Relaxed structures: InGa2Al3Sb6

One point defect at a time was put into InGa2Al3Sb6: Ga-on-Al antisite (site 3 of 3); Ga vacancy (site 1 of 2). The perfect cell has 48 atoms. Its lattice was held, and the atoms relaxed.

InGa2Al3Sb6 (Pm), relaxed in r2SCAN:
{"group": "Pm", "cell": {"a": 6.208, "b": 4.403, "c": 13.227, "beta": 90.01}, "sites": [["Al", "1a", 0, 0, 0.662], ["Al", "1b", 0.5007, 0.5, 0.1728], ["Al", "1b", 0.5013, 0.5, 0.8276], ["Ga", "1a", 0.9985, 0, 0.338], ["Ga", "1b", 0.4977, 0.5, 0.499], ["In", "1a", 0.0003, 0, 0.0006], ["Sb", "1a", 0.7439, 0, 0.4995], ["Sb", "1a", 0.7445, 0, 0.1766], ["Sb", "1a", 0.745, 0, 0.8242], ["Sb", "1b", 0.2436, 0.5, 0.3361], ["Sb", "1b", 0.2469, 0.5, 0.6635], ["Sb", "1b", 0.2776, 0.5, 0.0001]]}

A neutral Ga-on-Al antisite (site 3 of 3) in InGa2Al3Sb6 (Pm), 48-atom cell, relaxed in r2SCAN:
48
Lattice="-6.2084 8.8051 0.0007 -6.2084 -8.8051 0.0007 6.2071 0 13.2259" pbc="T T T"
In -6.209 -4.406 0.006
Sb -10.696 -2.2 0.002
Sb -4.487 -2.203 0.001
In -6.204 0.001 0.006
In 0 0.004 0.006
Sb -10.692 2.201 0.004
In -6.204 4.401 0.006
Sb -7.794 -4.402 2.337
Al -9.309 -2.201 2.285
Al -3.1 -2.202 2.285
Sb -7.793 0 2.336
Sb -1.585 -0.001 2.336
Al -9.308 2.201 2.289
Al -3.098 2.201 2.278
Sb -7.793 4.402 2.336
Sb -4.696 -6.604 4.449
Sb -4.695 -2.201 4.446
Sb -4.696 2.201 4.441
Sb -4.695 6.604 4.446
Ga -6.217 -4.402 4.472
Ga -6.218 0 4.471
Ga -0.009 0 4.471
Ga -6.218 4.403 4.471
Ga -3.119 -6.604 6.606
Sb -1.591 -4.402 6.606
Ga -3.119 -2.2 6.603
Sb -7.799 0 6.607
Sb -1.588 0.001 6.608
Ga -3.119 2.201 6.597
Sb -1.588 4.401 6.608
Ga -3.119 6.603 6.603
Al -0.004 -4.407 8.757
Sb -4.679 -2.199 8.778
Sb 1.529 -2.203 8.778
Al -6.212 0.004 8.758
Al 0.001 0 8.761
Sb -4.675 2.201 8.775
Sb 1.535 2.201 8.782
Al 0.001 4.403 8.761
Sb -1.589 -4.412 10.902
Al -3.1 -2.206 10.948
Al 3.109 -2.196 10.947
Sb -1.586 -0.003 10.902
Sb 4.619 0.009 10.902
Al -3.097 2.201 10.947
Ga 3.11 2.201 10.942
Sb -1.586 4.406 10.902
Sb 1.725 2.201 13.215

A neutral Ga-on-Al antisite (site 3 of 3) in InGa2Al3Sb6 (Pm), 48-atom cell, relaxed in PBEsol:
48
Lattice="-6.1775 8.7761 0.0006 -6.1775 -8.7761 0.0006 6.1762 0 13.1819" pbc="T T T"
In -6.179 -4.392 0.007
Sb -10.646 -2.192 0.001
Sb -4.469 -2.196 0.001
In -6.175 0.002 0.007
In -0.002 0.004 0.006
Sb -10.642 2.194 0.004
In -6.175 4.387 0.007
Sb -7.753 -4.387 2.329
Al -9.263 -2.193 2.278
Al -3.086 -2.195 2.277
Sb -7.752 0.001 2.328
Sb -1.575 -0.001 2.328
Al -9.262 2.194 2.282
Al -3.084 2.194 2.27
Sb -7.752 4.388 2.328
Sb -4.674 -6.582 4.437
Sb -4.672 -2.194 4.434
Sb -4.674 2.194 4.427
Sb -4.672 6.582 4.434
Ga -6.185 -4.387 4.458
Ga -6.185 0 4.458
Ga -0.007 -0.001 4.457
Ga -6.185 4.388 4.458
Ga -3.101 -6.582 6.583
Sb -1.585 -4.388 6.583
Ga -3.101 -2.193 6.58
Sb -7.762 0 6.583
Sb -1.582 0.001 6.584
Ga -3.101 2.194 6.573
Sb -1.582 4.387 6.584
Ga -3.101 6.581 6.58
Al -0.003 -4.392 8.728
Sb -4.654 -2.192 8.746
Sb 1.523 -2.196 8.745
Al -6.18 0.004 8.728
Al 0.001 0 8.731
Sb -4.65 2.194 8.741
Al 0.001 4.388 8.731
Sb 1.531 2.194 8.752
Sb -1.581 -4.399 10.869
Al -3.085 -2.2 10.911
Al 3.093 -2.188 10.91
Sb -1.576 -0.004 10.869
Sb 4.597 0.011 10.869
Al -3.082 2.194 10.91
Ga 3.093 2.194 10.905
Sb -1.576 4.392 10.869
Sb 1.713 2.194 13.169

A neutral Ga vacancy (site 1 of 2) in InGa2Al3Sb6 (Pm), 48-atom cell, relaxed in r2SCAN:
47
Lattice="-6.2084 8.8051 0.0007 -6.2084 -8.8051 0.0007 6.2071 0 13.2259" pbc="T T T"
In -6.213 -4.398 0.044
Sb -10.707 -2.174 0.019
Sb -4.461 -2.187 0.026
In -6.226 0 0.001
Sb -10.707 2.174 0.019
Sb -4.461 2.187 0.026
In -6.213 4.398 0.044
In -0.101 0 0.121
Al -3.027 -2.116 2.312
Sb -7.818 0 2.343
Al -3.027 2.116 2.312
Sb -7.813 -4.404 2.37
Al -9.374 -2.195 2.351
Al -9.374 2.195 2.351
Sb -7.813 4.404 2.37
Sb -1.378 0 2.644
Sb -4.671 -2.196 4.443
Sb -4.671 2.196 4.443
Sb -4.855 -6.777 4.45
Ga -6.166 -4.451 4.469
Ga -6.216 0 4.475
Ga -6.166 4.451 4.469
Sb -4.855 6.777 4.45
Sb -1.412 0 6.34
Ga -3.177 -6.604 6.524
Ga -3.177 6.604 6.524
Sb -1.6 -4.397 6.57
Ga -3.056 -2.131 6.577
Sb -7.827 0 6.601
Ga -3.056 2.131 6.577
Sb -1.6 4.397 6.57
Al -0.01 -4.409 8.73
Al -0.029 0 8.656
Al -0.01 4.409 8.73
Sb -4.66 -2.194 8.751
Sb 1.529 -2.199 8.752
Al -6.209 0 8.751
Sb -4.66 2.194 8.751
Sb 1.529 2.199 8.752
Sb -1.57 -4.401 10.909
Al -3.112 -2.2 10.945
Al 3.1 -2.203 10.943
Sb -1.58 0 10.859
Sb 4.628 0 10.916
Al -3.112 2.2 10.945
Al 3.1 2.203 10.943
Sb -1.57 4.401 10.909

A neutral Ga vacancy (site 1 of 2) in InGa2Al3Sb6 (Pm), 48-atom cell, relaxed in PBEsol:
47
Lattice="-6.1775 8.7761 0.0006 -6.1775 -8.7761 0.0006 6.1762 0 13.1819" pbc="T T T"
Sb -10.66 -2.159 0.03
Sb -4.435 -2.177 0.033
Sb -10.66 2.159 0.03
Sb -4.435 2.177 0.033
In -6.181 -4.383 0.056
In -0.121 0 0.148
In -6.181 4.383 0.056
Al -2.993 -2.083 2.308
Sb -7.781 0 2.333
Al -2.993 2.083 2.308
Sb -7.778 -4.39 2.372
Al -9.344 -2.189 2.368
Al -9.344 2.189 2.368
Sb -7.778 4.39 2.372
Sb -1.311 0 2.712
Sb -4.885 -6.839 4.436
Sb -4.643 -2.2 4.432
Sb -4.643 2.2 4.432
Sb -4.885 6.839 4.436
Ga -6.121 -4.463 4.453
Ga -6.18 0 4.457
Ga -6.121 4.463 4.453
Sb -1.357 0 6.241
Ga -3.172 -6.583 6.473
Sb -1.601 -4.382 6.536
Sb -1.601 4.382 6.536
Ga -3.172 6.583 6.473
Ga -3.023 -2.1 6.554
Sb -7.791 0 6.581
Ga -3.023 2.1 6.554
Al -0.045 0 8.598
Al -0.012 -4.397 8.689
Sb -4.629 -2.188 8.714
Sb 1.521 -2.188 8.709
Al -6.175 0 8.728
Sb -4.629 2.188 8.714
Sb 1.521 2.188 8.709
Al -0.012 4.397 8.689
Sb -1.573 0 10.815
Sb -1.553 -4.385 10.879
Al -3.101 -2.195 10.913
Al 3.08 -2.198 10.902
Sb 4.605 0 10.895
Al -3.101 2.195 10.913
Al 3.08 2.198 10.902
Sb -1.553 4.385 10.879
In -0.023 0 13.174
